Relaxed structures: MgTiTa2O8

In MgTiTa2O8, one Ti atom in 4 was replaced by Al, Nb or Bi. All runs used one cell of 48 atoms, in which the atoms and the lattice relaxed.

MgTiTa2O8 (C2), relaxed in r2SCAN:
{"group": "C2", "cell": {"a": 6.601, "b": 10.513, "c": 4.842, "beta": 132.01}, "sites": [["Mg", "2b", 0, 0.3899, 0.5], ["O", "4c", 0.169, 0.9608, 0.3969], ["O", "4c", 0.1987, 0.5466, 0.9486], ["O", "4c", 0.2288, 0.2836, 0.9957], ["O", "4c", 0.2398, 0.7046, 0.5007], ["Ta", "2a", 0, 0.1204, 0], ["Ta", "2b", 0, 0.8529, 0.5], ["Ti", "2a", 0, 0.6456, 0]]}

MgTiTa2O8 (C2), relaxed in PBEsol:
{"group": "C2", "cell": {"a": 6.585, "b": 10.451, "c": 4.838, "beta": 131.87}, "sites": [["Mg", "2b", 0, 0.3903, 0.5], ["O", "4c", 0.1647, 0.9623, 0.3921], ["O", "4c", 0.1953, 0.5456, 0.9439], ["O", "4c", 0.2265, 0.2825, 0.9945], ["O", "4c", 0.2388, 0.7057, 0.499], ["Ta", "2a", 0, 0.1203, 0], ["Ta", "2b", 0, 0.8514, 0.5], ["Ti", "2a", 0, 0.6455, 0]]}

Al substituting for Ti in MgTiTa2O8 (C2), 1 in 4, spin-polarized, relaxed in r2SCAN:
{"group": "C2", "cell": {"a": 14.937, "b": 10.486, "c": 7.158, "beta": 117.65}, "sites": [["Al", "2b", 0, 0.9042, 0.5], ["Mg", "4c", 0.125, 0.6436, 0.3772], ["Mg", "4c", 0.1252, 0.142, 0.8758], ["O", "4c", 0.006, 0.454, 0.7563], ["O", "4c", 0.0088, 0.9493, 0.2635], ["O", "4c", 0.0141, 0.7094, 0.8188], ["O", "4c", 0.0149, 0.2102, 0.3161], ["O", "4c", 0.1105, 0.8012, 0.59], ["O", "4c", 0.1128, 0.2952, 0.0856], ["O", "4c", 0.113, 0.0327, 0.108], ["O", "4c", 0.1147, 0.5344, 0.6119], ["O", "4c", 0.1331, 0.0345, 0.6369], ["O", "4c", 0.1355, 0.5332, 0.1396], ["O", "4c", 0.1375, 0.2966, 0.6639], ["O", "4c", 0.1383, 0.7953, 0.1618], ["O", "4c", 0.2346, 0.711, 0.9327], ["O", "4c", 0.2352, 0.2101, 0.4329], ["O", "4c", 0.2428, 0.9543, 0.4919], ["O", "4c", 0.2446, 0.4554, 0.9942], ["Ta", "2a", 0, 0.8708, 0], ["Ta", "2b", 0, 0.371, 0.5], ["Ta", "4c", 0.1244, 0.6028, 0.8765], ["Ta", "4c", 0.1244, 0.1014, 0.3733], ["Ta", "4c", 0.2477, 0.8699, 0.7483], ["Ti", "2a", 0, 0.3921, 0], ["Ti", "4c", 0.2495, 0.8944, 0.2489]]}

Al substituting for Ti in MgTiTa2O8 (C2), 1 in 4, spin-polarized, relaxed in PBEsol:
{"group": "C2", "cell": {"a": 14.915, "b": 10.429, "c": 7.167, "beta": 117.7}, "sites": [["Al", "2b", 0, 0.9034, 0.5], ["Mg", "4c", 0.1248, 0.6443, 0.3777], ["Mg", "4c", 0.1249, 0.1418, 0.8752], ["O", "4c", 0.0062, 0.4552, 0.7569], ["O", "4c", 0.0088, 0.9505, 0.2636], ["O", "4c", 0.0148, 0.7111, 0.8215], ["O", "4c", 0.0157, 0.2116, 0.3195], ["O", "4c", 0.1104, 0.7993, 0.5891], ["O", "4c", 0.1122, 0.2945, 0.0838], ["O", "4c", 0.1126, 0.0319, 0.1072], ["O", "4c", 0.1143, 0.5331, 0.6111], ["O", "4c", 0.134, 0.0332, 0.638], ["O", "4c", 0.1361, 0.5327, 0.1405], ["O", "4c", 0.1379, 0.2956, 0.666], ["O", "4c", 0.1388, 0.7946, 0.164], ["O", "4c", 0.2345, 0.2118, 0.4303], ["O", "4c", 0.2345, 0.712, 0.9315], ["O", "4c", 0.2429, 0.9555, 0.4912], ["O", "4c", 0.2444, 0.4562, 0.9934], ["Ta", "2a", 0, 0.8707, 0], ["Ta", "2b", 0, 0.3709, 0.5], ["Ta", "4c", 0.1245, 0.6019, 0.8766], ["Ta", "4c", 0.1245, 0.1004, 0.3733], ["Ta", "4c", 0.2475, 0.8696, 0.7479], ["Ti", "2a", 0, 0.3925, 0], ["Ti", "4c", 0.2496, 0.8945, 0.249]]}

Nb substituting for Ti in MgTiTa2O8 (C2), 1 in 4, spin-polarized, relaxed in r2SCAN:
{"group": "C2", "cell": {"a": 15.08, "b": 10.517, "c": 7.167, "beta": 117.73}, "sites": [["Mg", "4c", 0.125, 0.1427, 0.8747], ["Mg", "4c", 0.1265, 0.6423, 0.3768], ["Nb", "2b", 0, 0.8841, 0.5], ["O", "4c", 0.0055, 0.4551, 0.7543], ["O", "4c", 0.0065, 0.9583, 0.2529], ["O", "4c", 0.0151, 0.2098, 0.3183], ["O", "4c", 0.0166, 0.7167, 0.8015], ["O", "4c", 0.1114, 0.2972, 0.0851], ["O", "4c", 0.1156, 0.5323, 0.6128], ["O", "4c", 0.1171, 0.0346, 0.1141], ["O", "4c", 0.1217, 0.7904, 0.5761], ["O", "4c", 0.1308, 0.536, 0.1328], ["O", "4c", 0.1355, 0.7973, 0.1619], ["O", "4c", 0.137, 0.296, 0.6662], ["O", "4c", 0.1377, 0.0289, 0.6413], ["O", "4c", 0.2311, 0.2128, 0.4382], ["O", "4c", 0.2351, 0.7103, 0.9347], ["O", "4c", 0.2421, 0.4536, 0.9929], ["O", "4c", 0.2473, 0.9563, 0.4955], ["Ta", "2a", 0, 0.8724, 0], ["Ta", "2b", 0, 0.3697, 0.5], ["Ta", "4c", 0.1246, 0.1022, 0.3765], ["Ta", "4c", 0.1253, 0.6028, 0.873], ["Ta", "4c", 0.2473, 0.3701, 0.2499], ["Ti", "2a", 0, 0.3969, 0], ["Ti", "4c", 0.2496, 0.3928, 0.75]]}

Nb substituting for Ti in MgTiTa2O8 (C2), 1 in 4, spin-polarized, relaxed in PBEsol:
{"group": "C2", "cell": {"a": 15.003, "b": 10.462, "c": 7.193, "beta": 117.76}, "sites": [["Mg", "4c", 0.1248, 0.1423, 0.8747], ["Mg", "4c", 0.1257, 0.6398, 0.374], ["Nb", "2b", 0, 0.8904, 0.5], ["O", "4c", 0.0033, 0.9581, 0.252], ["O", "4c", 0.0055, 0.4565, 0.755], ["O", "4c", 0.0158, 0.2121, 0.3187], ["O", "4c", 0.0164, 0.7148, 0.8096], ["O", "4c", 0.1112, 0.2943, 0.0839], ["O", "4c", 0.1154, 0.0327, 0.1141], ["O", "4c", 0.1155, 0.5324, 0.612], ["O", "4c", 0.1169, 0.7926, 0.5821], ["O", "4c", 0.1323, 0.0311, 0.6348], ["O", "4c", 0.1339, 0.5319, 0.1359], ["O", "4c", 0.1365, 0.7951, 0.1643], ["O", "4c", 0.1377, 0.2958, 0.6662], ["O", "4c", 0.2335, 0.2137, 0.4352], ["O", "4c", 0.2345, 0.7115, 0.9307], ["O", "4c", 0.2446, 0.4554, 0.9947], ["O", "4c", 0.2453, 0.9573, 0.4962], ["Ta", "2a", 0, 0.8692, 0], ["Ta", "2b", 0, 0.3697, 0.5], ["Ta", "4c", 0.1254, 0.1033, 0.3749], ["Ta", "4c", 0.1258, 0.6009, 0.8734], ["Ta", "4c", 0.2455, 0.3705, 0.246], ["Ti", "2a", 0, 0.3973, 0], ["Ti", "4c", 0.2498, 0.8946, 0.2512]]}

Bi substituting for Ti in MgTiTa2O8 (C2), 1 in 4, spin-polarized, relaxed in r2SCAN:
{"group": "C2", "cell": {"a": 15.252, "b": 10.65, "c": 7.165, "beta": 117.66}, "sites": [["Bi", "2b", 0, 0.9013, 0.5], ["Mg", "4c", 0.1259, 0.1501, 0.8696], ["Mg", "4c", 0.1272, 0.6388, 0.3817], ["O", "4c", 0.0052, 0.4495, 0.7535], ["O", "4c", 0.0113, 0.9618, 0.2173], ["O", "4c", 0.0146, 0.7076, 0.8028], ["O", "4c", 0.0163, 0.2036, 0.3156], ["O", "4c", 0.111, 0.293, 0.0909], ["O", "4c", 0.1153, 0.535, 0.6152], ["O", "4c", 0.1269, 0.5319, 0.1326], ["O", "4c", 0.1279, 0.7909, 0.5934], ["O", "4c", 0.1349, 0.3012, 0.6638], ["O", "4c", 0.1385, 0.7936, 0.1615], ["O", "4c", 0.1393, 0.037, 0.6346], ["O", "4c", 0.1473, 0.0421, 0.1346], ["O", "4c", 0.2338, 0.22, 0.4501], ["O", "4c", 0.235, 0.7065, 0.9498], ["O", "4c", 0.236, 0.4485, 0.9957], ["O", "4c", 0.25, 0.46, 0.5021], ["Ta", "2a", 0, 0.8452, 0], ["Ta", "2b", 0, 0.368, 0.5], ["Ta", "4c", 0.1282, 0.6003, 0.8773], ["Ta", "4c", 0.1292, 0.1066, 0.3661], ["Ta", "4c", 0.243, 0.3713, 0.2535], ["Ti", "2a", 0, 0.3955, 0], ["Ti", "4c", 0.2488, 0.8955, 0.2456]]}

Bi substituting for Ti in MgTiTa2O8 (C2), 1 in 4, spin-polarized, relaxed in PBEsol:
{"group": "C2", "cell": {"a": 15.23, "b": 10.554, "c": 7.169, "beta": 117.62}, "sites": [["Bi", "2b", 0, 0.9014, 0.5], ["Mg", "4c", 0.1256, 0.1494, 0.87], ["Mg", "4c", 0.127, 0.6385, 0.3798], ["O", "4c", 0.0062, 0.4508, 0.7564], ["O", "4c", 0.0111, 0.9647, 0.2173], ["O", "4c", 0.0153, 0.7089, 0.8043], ["O", "4c", 0.017, 0.2053, 0.3206], ["O", "4c", 0.1104, 0.2911, 0.0904], ["O", "4c", 0.1131, 0.5333, 0.6111], ["O", "4c", 0.1272, 0.7897, 0.5897], ["O", "4c", 0.1286, 0.5307, 0.1333], ["O", "4c", 0.1356, 0.3001, 0.6667], ["O", "4c", 0.1382, 0.7917, 0.1618], ["O", "4c", 0.1413, 0.0361, 0.6382], ["O", "4c", 0.1473, 0.0408, 0.1353], ["O", "4c", 0.2334, 0.2234, 0.4503], ["O", "4c", 0.2347, 0.7086, 0.9421], ["O", "4c", 0.2357, 0.4492, 0.9918], ["O", "4c", 0.2497, 0.9623, 0.4981], ["Ta", "2a", 0, 0.8461, 0], ["Ta", "2b", 0, 0.3678, 0.5], ["Ta", "4c", 0.1281, 0.5992, 0.8752], ["Ta", "4c", 0.1301, 0.1063, 0.3678], ["Ta", "4c", 0.2433, 0.3711, 0.2503], ["Ti", "2a", 0, 0.3943, 0], ["Ti", "4c", 0.2488, 0.8941, 0.2497]]}
